Crystal record: SbNiO3 (R3)

SbNiO3 was built from SbFeO3 (R3c; itself made from BiFeO3 by substitution) by replacing Fe by Ni.

Method
Our DFT code relaxed the cell in PBE, with our DFT code's soft PAW datasets, plane waves to 420 eV, Gaussian smearing of 0.02 eV. That geometry also served for the hybrid HSEsol (our DFT code). A copy was also relaxed with PBE+U (VASP; U = 4 eV on Fe d, U = 5 eV on Co d, U = 6.2 eV on Ni d).

Computing times, on virtual CPUs of a shared Intel Xeon (Granite Rapids) server
Method | k-points | One run
PBE (our DFT code) | 5×5×5 | 1.8 min on 1 CPU
PBE+U (VASP) | 5×5×5 | not given
r2SCAN (GPAW) | 5×5×5 | not given
HSEsol (our DFT code) | 3×3×3 | 4.7 min on 1 CPU
One run is the wall time to compute the 10-atom cell from scratch, at fixed geometry with those k-points, plus any analysis of its bands, orbitals and charges, which differs between methods.

The HSEsol k-mesh misses a band edge, which was reached by a step of 0.20 eV along the PBE bands. In PBE, the valence edge lies off the points of symmetry and was only roughly located, which at times puts the hole mass 10% or more off. Bulk SbNiO3 was computed with one antiparallel order, which can lower its symmetry. At its relaxed geometry under PBE, the parallel order ends about 105 meV per magnetic atom higher, and no other order was tried.

Structure
{"space_group": "R3 (No. 146, hexagonal axes)", "abc_angstrom": [5.333, 5.333, 14.593], "angles": [90, 90, 120], "sites": [["O", "9b", 0.346, 0.3331, 0.2112], ["O", "9b", 0.0268, 0.3979, 0.0542], ["Ni", "3a", 0, 0, 0.79], ["Ni", "3a", 0, 0, 0.2826], ["Sb", "3a", 0, 0, 0.4827], ["Sb", "3a", 0, 0, 0.9944]]}

Properties
Band gap (eV): PBE gives 0.86, HSEsol gives 2.54, PBE+U gives 1.70
Formation energy (eV/atom): PBE gives −0.976
Volume per atom (Å³): PBE gives 11.98, PBE+U gives 11.96
Bulk modulus (GPa): PBE gives 144
Harmonic-mean hole mass (m_e): PBE gives 2.28, PBE+U gives 2.01
Shear modulus (GPa): PBE gives 55

In PBE the gap is nearly direct; the valence edge is mainly O p and Ni d; the conduction edge is mainly Ni d.

Stability
At 0 K, PBE finds no imaginary vibration at the zone centre.